Relaxed structures: Ga3AsSb2

One point defect at a time was put into Ga3AsSb2: As-on-Ga antisite (next to 3 As and 1 Sb); Sb vacancy (site 1 of 2); Cu interstitial. The perfect cell has 24 atoms. Its lattice was held, and the atoms relaxed.

A neutral As-on-Ga antisite (next to 3 As and 1 Sb) in Ga3AsSb2 (P3m1), 24-atom cell, relaxed in PBE (GPAW):
{"group": "P3m1", "cell": {"a": 8.587, "c": 10.508}, "sites": [["As", "1b", "1/3", "2/3", 0.0177], ["As", "1c", "2/3", "1/3", 0.0845], ["As", "3d", 0.1591, 0.3182, 0.083], ["Ga", "1a", 0, 0, 0.6659], ["Ga", "1c", "2/3", "1/3", 0.3227], ["Ga", "3d", 0.1659, 0.3319, 0.3207], ["Ga", "3d", 0.3339, 0.167, 0.0114], ["Ga", "3d", 0.501, 0.0021, 0.6661], ["Sb", "1a", 0, 0, 0.4117], ["Sb", "1b", "1/3", "2/3", 0.7554], ["Sb", "3d", 0.0014, 0.5007, 0.4104], ["Sb", "3d", 0.3327, 0.1663, 0.7557]]}

A neutral Sb vacancy (site 1 of 2) in Ga3AsSb2 (P3m1), 24-atom cell, relaxed in PBE (GPAW):
{"group": "P3m1", "cell": {"a": 8.587, "c": 10.508}, "sites": [["As", "1c", "2/3", "1/3", 0.0756], ["As", "3d", 0.1649, 0.3298, 0.09], ["Ga", "1a", 0, 0, 0.5876], ["Ga", "1b", "1/3", "2/3", 0.0164], ["Ga", "1c", "2/3", "1/3", 0.3143], ["Ga", "3d", 0.1713, 0.3425, 0.3293], ["Ga", "3d", 0.3289, 0.1644, 0.0083], ["Ga", "3d", 0.5054, 0.0107, 0.681], ["Sb", "1b", "1/3", "2/3", 0.7552], ["Sb", "3d", 0.3068, 0.1534, 0.7496], ["Sb", "3d", 0.504, 0.0081, 0.4218]]}

A neutral Cu interstitial in Ga3AsSb2 (P3m1), 24-atom cell, relaxed in PBE (GPAW):
{"group": "P3m1", "cell": {"a": 8.587, "c": 10.508}, "sites": [["As", "1a", 0, 0, 0.0806], ["As", "3d", 0.5005, 0.0009, 0.0817], ["Cu", "1a", 0, 0, 0.7041], ["Ga", "1a", 0, 0, 0.3186], ["Ga", "1b", "1/3", "2/3", 0.6451], ["Ga", "1c", "2/3", "1/3", 0.0172], ["Ga", "3d", 0.167, 0.334, 0.0166], ["Ga", "3d", 0.3402, 0.1701, 0.6634], ["Ga", "3d", 0.5023, 0.0047, 0.3179], ["Sb", "1b", "1/3", "2/3", 0.3955], ["Sb", "1c", "2/3", "1/3", 0.7613], ["Sb", "3d", 0.1727, 0.3454, 0.7589], ["Sb", "3d", 0.3327, 0.1664, 0.4092]]}
